Sn3Mg2SeTe4 (R3m)

This crystal was derived from Pb3Zn2SeTe4 (R3m; itself made from PbTe by substitution) by replacing Pb by Sn, then replacing Zn by Mg.

Method
The geometry is from PBEsol (VASP, 450 eV cutoff) under symmetry constraints. Values from the machine-learned potential PET-MAD-S 1.6 follow a separate relaxation.

Computing times, on virtual CPUs of a shared Intel Xeon server
Method | k-points | One run
PBEsol (VASP) | 9×9×9 | 2.7 min on 4 CPUs
r2SCAN (VASP) | 9×9×9 | 6.3 min on 8 CPUs
PET-MAD-S 1.6 | n/a | under 1 s on 1 CPU
One run is the wall time to compute the 10-atom cell from scratch, at fixed geometry with those k-points, plus any analysis of its bands, orbitals and charges, which differs between methods.

The density of states is a broadened average over interpolated bands, and can be 20% or more from the value at the Fermi level itself.

Structure
The crystal is trigonal (R3m). Its primitive cell in fractional coordinates:
a, b, c = 4.306, 4.306, 17.692 Å; α, β, γ = 90°, 96.99°, 120°
Mg 0.9986 0.4993 0.498
Mg 0.2048 0.1024 0.3071
Se 0.1967 0.5984 0.7951
Te 0.9982 0.9991 0.9972
Te 0.3941 0.1971 0.5912
Te 0.6019 0.8009 0.4028
Te 0.8096 0.4048 0.2145
Sn 0.5926 0.2963 0.8889
Sn 0.8007 0.9003 0.701
Sn 0.4028 0.7014 0.1042

Stability
At 0 K, PET-MAD-S 1.6 finds no imaginary vibration in a supercell of 40 atoms.

Properties
Property | PBEsol | PET-MAD-S 1.6
Formation energy (eV/atom) | −0.524 | −0.581
Volume per atom (Å³) | 28.12 | 29.03
Bulk modulus (GPa) | n/a | 43
Density of states at E_F (states/eV per atom) | 0.02 | n/a

It has no band gap in PBEsol.